Relaxed structures: Ga2S2Te

A uniaxial stress strained Ga2S2Te along [100]. Positive strain is tensile. Indices refer to the conventional cell of the ordered crystal (Cc). The atoms and the rest of the lattice relaxed, so that the only stress is the imposed one.

Ga2S2Te (Cc), relaxed in r2SCAN+SOC (our DFT code):
{"group": "Cc", "cell": {"a": 11.587, "b": 7.045, "c": 7.482, "beta": 121.31}, "sites": [["Ga", "4a", 0.3314, 0.114, 0.9917], ["Ga", "4a", 0.4995, 0.4515, 0.502], ["S", "4a", 0.1334, 0.0602, 0.3688], ["S", "4a", 0.3027, 0.3994, 0.8481], ["Te", "4a", 0.484, 0.0905, 0.3982]]}

Ga2S2Te (Cc), relaxed in LDA (CP2K):
{"group": "Cc", "cell": {"a": 11.297, "b": 6.81, "c": 7.389, "beta": 121.29}, "sites": [["Ga", "4a", 0.3303, 0.1134, 0.9891], ["Ga", "4a", 0.4998, 0.4465, 0.5023], ["S", "4a", 0.1342, 0.0751, 0.3721], ["S", "4a", 0.2949, 0.4107, 0.8494], ["Te", "4a", 0.4919, 0.0792, 0.3958]]}

Ga2S2Te (Cc), -3% uniaxial strain along [100], relaxed in HSE06 (our DFT code) (doubtful: two programs disagree under PBEsol):
{"group": "Cc", "cell": {"a": 11.283, "b": 7.162, "c": 7.456, "beta": 120.82}, "sites": [["Ga", "4a", 0.3341, 0.113, 0.9929], ["Ga", "4a", 0.4971, 0.4514, 0.5024], ["S", "4a", 0.133, 0.0609, 0.3685], ["S", "4a", 0.3, 0.3929, 0.8456], ["Te", "4a", 0.487, 0.0965, 0.3993]]}

Ga2S2Te (Cc), -3% uniaxial strain along [100], relaxed in PBEsol (our DFT code) (doubtful: two programs disagree under PBEsol):
{"group": "Cc", "cell": {"a": 11.077, "b": 7.027, "c": 7.393, "beta": 120.71}, "sites": [["Ga", "4a", 0.3332, 0.1129, 0.9912], ["Ga", "4a", 0.4969, 0.448, 0.5035], ["S", "4a", 0.1338, 0.0722, 0.372], ["S", "4a", 0.2936, 0.3992, 0.8433], ["Te", "4a", 0.4936, 0.0897, 0.3988]]}

Ga2S2Te (Cc), -3% uniaxial strain along [100], relaxed in r2SCAN (our DFT code) (doubtful: two programs disagree under PBEsol):
{"group": "Cc", "cell": {"a": 11.239, "b": 7.126, "c": 7.44, "beta": 120.7}, "sites": [["Ga", "4a", 0.3335, 0.1129, 0.9924], ["Ga", "4a", 0.4972, 0.4507, 0.503], ["S", "4a", 0.1332, 0.0639, 0.3695], ["S", "4a", 0.2993, 0.3941, 0.8452], ["Te", "4a", 0.4879, 0.095, 0.3987]]}

Ga2S2Te (Cc), -3% uniaxial strain along [100], relaxed in r2SCAN+SOC (our DFT code):
{"group": "Cc", "cell": {"a": 11.24, "b": 7.127, "c": 7.441, "beta": 120.69}, "sites": [["Ga", "4a", 0.3334, 0.113, 0.9924], ["Ga", "4a", 0.4973, 0.4508, 0.5031], ["S", "4a", 0.1332, 0.0638, 0.3694], ["S", "4a", 0.2993, 0.3941, 0.8452], ["Te", "4a", 0.4878, 0.095, 0.3987]]}

Ga2S2Te (Cc), -3% uniaxial strain along [100], relaxed in LDA (CP2K):
{"group": "Cc", "cell": {"a": 10.958, "b": 6.93, "c": 7.336, "beta": 120.69}, "sites": [["Ga", "4a", 0.3325, 0.1116, 0.9908], ["Ga", "4a", 0.4969, 0.4471, 0.5049], ["S", "4a", 0.1339, 0.0771, 0.3739], ["S", "4a", 0.2923, 0.3996, 0.8406], ["Te", "4a", 0.4955, 0.0875, 0.3985]]}

Ga2S2Te (Cc), -1.5% uniaxial strain along [100], relaxed in HSE06 (our DFT code) (doubtful: two programs disagree under PBEsol):
{"group": "Cc", "cell": {"a": 11.458, "b": 7.122, "c": 7.476, "beta": 121.1}, "sites": [["Ga", "4a", 0.333, 0.1134, 0.9926], ["Ga", "4a", 0.4983, 0.4518, 0.5019], ["S", "4a", 0.1331, 0.0592, 0.3682], ["S", "4a", 0.3018, 0.3955, 0.8472], ["Te", "4a", 0.485, 0.0943, 0.399]]}

Ga2S2Te (Cc), -1.5% uniaxial strain along [100], relaxed in PBEsol (our DFT code) (doubtful: two programs disagree under PBEsol):
{"group": "Cc", "cell": {"a": 11.248, "b": 6.968, "c": 7.419, "beta": 120.97}, "sites": [["Ga", "4a", 0.332, 0.1136, 0.9905], ["Ga", "4a", 0.4983, 0.4478, 0.5024], ["S", "4a", 0.1339, 0.0712, 0.3712], ["S", "4a", 0.2951, 0.4041, 0.8472], ["Te", "4a", 0.4918, 0.0859, 0.3976]]}

Ga2S2Te (Cc), -1.5% uniaxial strain along [100], relaxed in r2SCAN (our DFT code) (doubtful: two programs disagree under PBEsol):
{"group": "Cc", "cell": {"a": 11.413, "b": 7.078, "c": 7.463, "beta": 120.98}, "sites": [["Ga", "4a", 0.3324, 0.1134, 0.9919], ["Ga", "4a", 0.4985, 0.4509, 0.5024], ["S", "4a", 0.1333, 0.0624, 0.3691], ["S", "4a", 0.3009, 0.3975, 0.8474], ["Te", "4a", 0.486, 0.0922, 0.3981]]}

Ga2S2Te (Cc), -1.5% uniaxial strain along [100], relaxed in r2SCAN+SOC (our DFT code):
{"group": "Cc", "cell": {"a": 11.413, "b": 7.081, "c": 7.463, "beta": 120.98}, "sites": [["Ga", "4a", 0.3324, 0.1135, 0.9919], ["Ga", "4a", 0.4985, 0.451, 0.5024], ["S", "4a", 0.1333, 0.0623, 0.369], ["S", "4a", 0.3009, 0.3974, 0.8474], ["Te", "4a", 0.486, 0.0924, 0.3981]]}

Ga2S2Te (Cc), -1.5% uniaxial strain along [100], relaxed in LDA (CP2K):
{"group": "Cc", "cell": {"a": 11.127, "b": 6.86, "c": 7.366, "beta": 120.96}, "sites": [["Ga", "4a", 0.3313, 0.1127, 0.9898], ["Ga", "4a", 0.4986, 0.4465, 0.5034], ["S", "4a", 0.1341, 0.0765, 0.3728], ["S", "4a", 0.2934, 0.4064, 0.8463], ["Te", "4a", 0.4937, 0.0826, 0.3966]]}

Ga2S2Te (Cc), +1.5% uniaxial strain along [100], relaxed in HSE06 (our DFT code) (doubtful: two programs disagree under PBEsol):
{"group": "Cc", "cell": {"a": 11.807, "b": 7.068, "c": 7.507, "beta": 121.74}, "sites": [["Ga", "4a", 0.0001, 0.0466, 0.0015], ["Ga", "4a", 0.3312, 0.1142, 0.9926], ["S", "4a", 0.1332, 0.0542, 0.3683], ["S", "4a", 0.3059, 0.3974, 0.8466], ["Te", "4a", 0.4807, 0.0921, 0.3999]]}

Ga2S2Te (Cc), +1.5% uniaxial strain along [100], relaxed in PBEsol (our DFT code) (doubtful: two programs disagree under PBEsol):
{"group": "Cc", "cell": {"a": 11.59, "b": 6.903, "c": 7.454, "beta": 121.62}, "sites": [["Ga", "4a", 0.0002, 0.0512, 0.0014], ["Ga", "4a", 0.3302, 0.1146, 0.99], ["S", "4a", 0.1342, 0.0669, 0.371], ["S", "4a", 0.2989, 0.4084, 0.8487], ["Te", "4a", 0.4877, 0.0821, 0.3977]]}

Ga2S2Te (Cc), +1.5% uniaxial strain along [100], relaxed in r2SCAN (our DFT code) (doubtful: two programs disagree under PBEsol):
{"group": "Cc", "cell": {"a": 11.761, "b": 7.014, "c": 7.498, "beta": 121.65}, "sites": [["Ga", "4a", 0.0004, 0.0479, 0.0016], ["Ga", "4a", 0.3306, 0.1143, 0.9917], ["S", "4a", 0.1335, 0.0579, 0.3688], ["S", "4a", 0.3046, 0.4007, 0.848], ["Te", "4a", 0.482, 0.0891, 0.3986]]}

Ga2S2Te (Cc), +1.5% uniaxial strain along [100], relaxed in r2SCAN+SOC (our DFT code):
{"group": "Cc", "cell": {"a": 11.761, "b": 7.017, "c": 7.498, "beta": 121.64}, "sites": [["Ga", "4a", 0.0004, 0.0478, 0.0018], ["Ga", "4a", 0.3305, 0.1144, 0.9917], ["S", "4a", 0.1335, 0.0578, 0.3689], ["S", "4a", 0.3047, 0.4006, 0.8478], ["Te", "4a", 0.482, 0.0892, 0.3987]]}

Ga2S2Te (Cc), +1.5% uniaxial strain along [100], relaxed in LDA (CP2K):
{"group": "Cc", "cell": {"a": 11.466, "b": 6.773, "c": 7.408, "beta": 121.63}, "sites": [["Ga", "4a", 0.1706, 0.3859, 0.5113], ["Ga", "4a", 0.4993, 0.4468, 0.4983], ["S", "4a", 0.2033, 0.0864, 0.6494], ["S", "4a", 0.3657, 0.4269, 0.1281], ["Te", "4a", 0.01, 0.4232, 0.1042]]}

Ga2S2Te (Cc), +3% uniaxial strain along [100], relaxed in HSE06 (our DFT code):
{"group": "Cc", "cell": {"a": 11.982, "b": 7.05, "c": 7.519, "beta": 122.08}, "sites": [["Ga", "4a", 0.0009, 0.0456, 0.0016], ["Ga", "4a", 0.3304, 0.1146, 0.9928], ["S", "4a", 0.1333, 0.0512, 0.3685], ["S", "4a", 0.3082, 0.3973, 0.8451], ["Te", "4a", 0.4784, 0.0917, 0.4008]]}

Ga2S2Te (Cc), +3% uniaxial strain along [100], relaxed in PBEsol (our DFT code):
{"group": "Cc", "cell": {"a": 11.762, "b": 6.88, "c": 7.468, "beta": 121.96}, "sites": [["Ga", "4a", 0.1706, 0.3848, 0.5099], ["Ga", "4a", 0.499, 0.4497, 0.4986], ["S", "4a", 0.1989, 0.0909, 0.6523], ["S", "4a", 0.3657, 0.4356, 0.1288], ["Te", "4a", 0.0146, 0.4189, 0.1015]]}

Ga2S2Te (Cc), +3% uniaxial strain along [100], relaxed in r2SCAN (our DFT code):
{"group": "Cc", "cell": {"a": 11.935, "b": 6.993, "c": 7.511, "beta": 121.99}, "sites": [["Ga", "4a", 0.0012, 0.047, 0.0016], ["Ga", "4a", 0.3298, 0.1147, 0.9918], ["S", "4a", 0.1336, 0.0551, 0.369], ["S", "4a", 0.3067, 0.4011, 0.8469], ["Te", "4a", 0.4799, 0.0884, 0.3995]]}

Ga2S2Te (Cc), +3% uniaxial strain along [100], relaxed in r2SCAN+SOC (our DFT code):
{"group": "Cc", "cell": {"a": 11.935, "b": 6.995, "c": 7.512, "beta": 121.99}, "sites": [["Ga", "4a", 0.0012, 0.0469, 0.0017], ["Ga", "4a", 0.3298, 0.1148, 0.9917], ["S", "4a", 0.1335, 0.055, 0.369], ["S", "4a", 0.3068, 0.4011, 0.8469], ["Te", "4a", 0.4799, 0.0884, 0.3995]]}

Ga2S2Te (Cc), +3% uniaxial strain along [100], relaxed in LDA (CP2K):
{"group": "Cc", "cell": {"a": 11.636, "b": 6.744, "c": 7.424, "beta": 121.99}, "sites": [["Ga", "4a", 0.1714, 0.3853, 0.5114], ["Ga", "4a", 0.4985, 0.4474, 0.4986], ["S", "4a", 0.2013, 0.0847, 0.6495], ["S", "4a", 0.3655, 0.4292, 0.1279], ["Te", "4a", 0.0122, 0.4248, 0.1037]]}

Ga2S2Te (Cc), +3% uniaxial strain along [100], other dimensions held, relaxed in HSE06 (our DFT code) (doubtful: two programs disagree under PBEsol):
{"group": "Cc", "cell": {"a": 11.981, "b": 7.092, "c": 7.555, "beta": 122.18}, "sites": [["Ga", "4a", 0.0007, 0.0448, 0.0012], ["Ga", "4a", 0.331, 0.114, 0.9936], ["S", "4a", 0.1329, 0.0498, 0.3676], ["S", "4a", 0.3087, 0.3946, 0.8451], ["Te", "4a", 0.4779, 0.0938, 0.4012]]}

Ga2S2Te (Cc), +3% uniaxial strain along [100], other dimensions held, relaxed in PBEsol (our DFT code) (doubtful: two programs disagree under PBEsol):
{"group": "Cc", "cell": {"a": 11.762, "b": 6.929, "c": 7.5, "beta": 122.05}, "sites": [["Ga", "4a", 0.17, 0.3856, 0.509], ["Ga", "4a", 0.4994, 0.4508, 0.499], ["S", "4a", 0.1984, 0.0944, 0.6528], ["S", "4a", 0.3661, 0.4372, 0.1297], ["Te", "4a", 0.0151, 0.4162, 0.1006]]}

Ga2S2Te (Cc), +3% uniaxial strain along [100], other dimensions held, relaxed in r2SCAN (our DFT code) (doubtful: two programs disagree under PBEsol):
{"group": "Cc", "cell": {"a": 11.935, "b": 7.043, "c": 7.544, "beta": 122.07}, "sites": [["Ga", "4a", 0.0008, 0.0459, 0.0012], ["Ga", "4a", 0.3304, 0.114, 0.9926], ["S", "4a", 0.1332, 0.0536, 0.3681], ["S", "4a", 0.3073, 0.3978, 0.8468], ["Te", "4a", 0.4794, 0.0909, 0.4002]]}

Ga2S2Te (Cc), +3% uniaxial strain along [100], other dimensions held, relaxed in r2SCAN+SOC (our DFT code):
{"group": "Cc", "cell": {"a": 11.935, "b": 7.045, "c": 7.544, "beta": 122.07}, "sites": [["Ga", "4a", 0.0009, 0.0459, 0.0013], ["Ga", "4a", 0.3304, 0.1142, 0.9926], ["S", "4a", 0.1332, 0.0534, 0.3681], ["S", "4a", 0.3073, 0.3979, 0.8466], ["Te", "4a", 0.4793, 0.091, 0.4002]]}

Ga2S2Te (Cc), +3% uniaxial strain along [100], other dimensions held, relaxed in LDA (CP2K):
{"group": "Cc", "cell": {"a": 11.636, "b": 6.81, "c": 7.449, "beta": 122.05}, "sites": [["Ga", "4a", 0.1706, 0.3862, 0.5102], ["Ga", "4a", 0.4991, 0.4489, 0.4987], ["S", "4a", 0.2007, 0.0897, 0.6513], ["S", "4a", 0.3659, 0.4313, 0.1287], ["Te", "4a", 0.0126, 0.421, 0.1023]]}
